Crystal record: KIrAu3C6N6 (P312)

KIrAu3C6N6 was derived from KCoAu3C6N6 (P312) by replacing Co by Ir.

VASP relaxed the cell in r2SCAN, with PBE PAW potentials (C, N, K_sv, Ir, Au), a 520 eV cutoff, Gaussian smearing of 0.1 eV. That geometry also served for the hybrid HSE06 (VASP). A copy was also relaxed with PBEsol (VASP) and vdW-DF2 (VASP).

Computing times, on virtual CPUs of a shared Intel Xeon server
Method | k-points | One run
r2SCAN (VASP) | 5×5×4 | 3.5 min on 12 CPUs
PBEsol (VASP) | 5×5×4 | 2.2 min on 4 CPUs
vdW-DF2 (VASP) | 5×5×4 | 3 min on 8 CPUs
HSE06 (VASP) | 6×6×4 | 31 min on 16 CPUs
One run is the wall time to compute the 17-atom cell from scratch, at fixed geometry with those k-points, plus any analysis of its bands, orbitals and charges, which differs between methods. HSE06 (VASP) takes its exact exchange from every second k-point along each axis.

The formation energy's elemental references include diamond-cubic C. HSE06 tends to make a metal's bands too wide and its moments too large, so a GGA is often nearer to measurement. vdW-DF2 is the second nonlocal van der Waals functional, made for molecules. The density of states is a broadened average over interpolated bands, and can be 20% or more from the value at the Fermi level itself.

Method | Formation energy (eV/atom) | Volume per atom (Å³) | Density of states within 0.4 eV of E_F (states/eV per atom)
r2SCAN | 0.185 | 18.19 | 0.24
HSE06 | n/a | n/a | 0.14
PBEsol | 0.272 | 17.88 | 0.21
vdW-DF2 | 0.026 | 19.73 | 0.37

It has no band gap in r2SCAN. It has none in HSE06 either. The machine-learned potential MACE-MPA-0 has no result, as it relaxes the crystal to another structure.

In r2SCAN it is unstable against its elements.

The crystal is trigonal (P312). Its primitive cell in POSCAR format:
KIrAu3C6N6
1.0
6.9382 0 0
-3.4691 6.0086 0
0 0 7.4179
C N K Ir Au
6 6 1 1 3
Direct
0.3407 0.0052 0.7143
0.9948 0.3355 0.7143
0.6645 0.6593 0.7143
0.9948 0.6593 0.2857
0.6645 0.0052 0.2857
0.3407 0.3355 0.2857
0.1038 0.4368 0.8377
0.5632 0.667 0.8377
0.333 0.8962 0.8377
0.5632 0.8962 0.1623
0.333 0.4368 0.1623
0.1038 0.667 0.1623
0 0 0
0.3333 0.6667 0
0.8249 0.1751 0.5
0.8249 0.6499 0.5
0.3501 0.1751 0.5